Relaxed structures: MgAg3ZnGa

Films of MgAg3ZnGa with (100) faces were cut to different thicknesses. Each has the bulk's composition, and bare surfaces. Indices refer to the conventional cell of the ordered crystal (P21/m). The in-plane lattice was held at the bulk's, and all atoms relaxed.

The (100) surface of MgAg3ZnGa (P21/m), 7.4 Å film, relaxed in r2SCAN:
12
Lattice="2.9387 0 0 0 9.3056 0 0 0 19.3932" pbc="T T F"
Mg 2.204 2.934 6.703
Ag 0.735 0.613 7.262
Ag 2.204 7.525 7.563
Ag 0.735 5.097 7.702
Ga 0.735 2.515 9.303
Zn 2.204 0.157 9.572
Zn 0.735 7.127 9.821
Ga 2.204 4.769 10.091
Ag 2.204 2.187 11.691
Ag 0.735 9.064 11.83
Ag 2.204 6.671 12.132
Mg 0.735 4.35 12.69

The (100) surface of MgAg3ZnGa (P21/m), 7.4 Å film, relaxed in PBEsol:
12
Lattice="2.9187 0 0 0 9.239 0 0 0 19.3932" pbc="T T F"
Mg 2.189 2.922 6.691
Ag 0.73 0.607 7.284
Ag 2.189 7.464 7.591
Ag 0.73 5.053 7.762
Ga 0.73 2.503 9.279
Zn 2.189 0.153 9.565
Zn 0.73 7.079 9.828
Ga 2.189 4.729 10.114
Ag 2.189 2.179 11.631
Ag 0.73 9.007 11.802
Ag 2.189 6.625 12.109
Mg 0.73 4.31 12.702

The (100) surface of MgAg3ZnGa (P21/m), 14.8 Å film, relaxed in r2SCAN:
24
Lattice="2.9387 0 0 0 9.3056 0 0 0 26.7845" pbc="T T F"
Mg 2.204 2.985 6.584
Ag 0.735 0.599 7.121
Ag 2.204 7.476 7.532
Ag 0.735 5.061 7.895
Ga 0.735 2.561 9.096
Zn 2.204 0.102 9.445
Zn 0.735 7.09 9.887
Ga 2.204 4.788 10.294
Ag 2.204 2.22 11.378
Ag 0.735 9.079 11.762
Ag 2.204 6.635 12.317
Mg 0.735 4.172 12.864
Mg 2.204 1.091 13.92
Ag 0.735 7.933 14.467
Ag 2.204 5.489 15.023
Ag 0.735 3.043 15.407
Ga 0.735 0.475 16.49
Zn 2.204 7.479 16.898
Zn 0.735 5.161 17.34
Ga 2.204 2.702 17.689
Ag 2.204 0.202 18.89
Ag 0.735 7.092 19.252
Ag 2.204 4.664 19.664
Mg 0.735 2.277 20.2

The (100) surface of MgAg3ZnGa (P21/m), 14.8 Å film, relaxed in PBEsol:
24
Lattice="2.9187 0 0 0 9.239 0 0 0 26.7845" pbc="T T F"
Mg 2.189 2.978 6.624
Ag 0.73 0.606 7.203
Ag 2.189 7.438 7.613
Ag 0.73 5.039 7.95
Ga 0.73 2.554 9.137
Zn 2.189 0.12 9.496
Zn 0.73 7.051 9.929
Ga 2.189 4.758 10.31
Ag 2.189 2.216 11.406
Ag 0.73 9.025 11.782
Ag 2.189 6.606 12.316
Mg 0.73 4.171 12.866
Mg 2.189 1.054 13.918
Ag 0.73 7.858 14.468
Ag 2.189 5.439 15.002
Ag 0.73 3.009 15.379
Ga 0.73 0.467 16.475
Zn 2.189 7.413 16.855
Zn 0.73 5.105 17.288
Ga 2.189 2.671 17.647
Ag 2.189 0.186 18.834
Ag 0.73 7.026 19.172
Ag 2.189 4.619 19.581
Mg 0.73 2.247 20.16

The (100) surface of MgAg3ZnGa (P21/m), 22.2 Å film, relaxed in r2SCAN:
36
Lattice="2.9387 0 0 0 9.3056 0 0 0 34.1757" pbc="T T F"
Mg 2.204 2.99 6.525
Ag 0.735 0.607 7.095
Ag 2.204 7.49 7.509
Ag 0.735 5.075 7.833
Ga 0.735 2.593 9.038
Zn 2.204 0.107 9.418
Zn 0.735 7.083 9.852
Ga 2.204 4.774 10.255
Ag 2.204 2.205 11.314
Ag 0.735 9.065 11.742
Ag 2.204 6.602 12.271
Mg 0.735 4.118 12.861
Mg 2.204 1.142 13.882
Ag 0.735 7.925 14.417
Ag 2.204 5.477 14.966
Ag 0.735 3.053 15.487
Ga 0.735 0.494 16.381
Zn 2.204 7.436 16.836
Zn 0.735 5.11 17.34
Ga 2.204 2.747 17.795
Ag 2.204 0.188 18.689
Ag 0.735 7.07 19.21
Ag 2.204 4.622 19.759
Mg 0.735 2.099 20.294
Mg 2.204 8.428 21.314
Ag 0.735 5.944 21.905
Ag 2.204 3.482 22.434
Ag 0.735 1.036 22.862
Ga 0.735 7.773 23.921
Zn 2.204 5.463 24.324
Zn 0.735 3.134 24.758
Ga 2.204 0.648 25.137
Ag 2.204 7.472 26.343
Ag 0.735 5.056 26.666
Ag 2.204 2.634 27.081
Mg 0.735 0.251 27.651

The (100) surface of MgAg3ZnGa (P21/m), 22.2 Å film, relaxed in PBEsol:
36
Lattice="2.9187 0 0 0 9.239 0 0 0 34.1757" pbc="T T F"
Mg 2.189 2.983 6.592
Ag 0.73 0.612 7.205
Ag 2.189 7.446 7.62
Ag 0.73 5.047 7.926
Ga 0.73 2.579 9.107
Zn 2.189 0.121 9.5
Zn 0.73 7.043 9.93
Ga 2.189 4.747 10.309
Ag 2.189 2.201 11.37
Ag 0.73 9.012 11.796
Ag 2.189 6.576 12.312
Mg 0.73 4.12 12.898
Mg 2.189 1.11 13.912
Ag 0.73 7.86 14.456
Ag 2.189 5.437 14.993
Ag 0.73 3.028 15.487
Ga 0.73 0.496 16.404
Zn 2.189 7.387 16.839
Zn 0.73 5.07 17.337
Ga 2.189 2.722 17.772
Ag 2.189 0.19 18.689
Ag 0.73 7.02 19.183
Ag 2.189 4.596 19.719
Mg 0.73 2.107 20.264
Mg 2.189 8.337 21.278
Ag 0.73 5.881 21.864
Ag 2.189 3.445 22.379
Ag 0.73 1.017 22.806
Ga 0.73 7.71 23.866
Zn 2.189 5.414 24.246
Zn 0.73 3.096 24.676
Ga 2.189 0.639 25.068
Ag 2.189 7.41 26.25
Ag 0.73 5.011 26.556
Ag 2.189 2.606 26.971
Mg 0.73 0.235 27.584
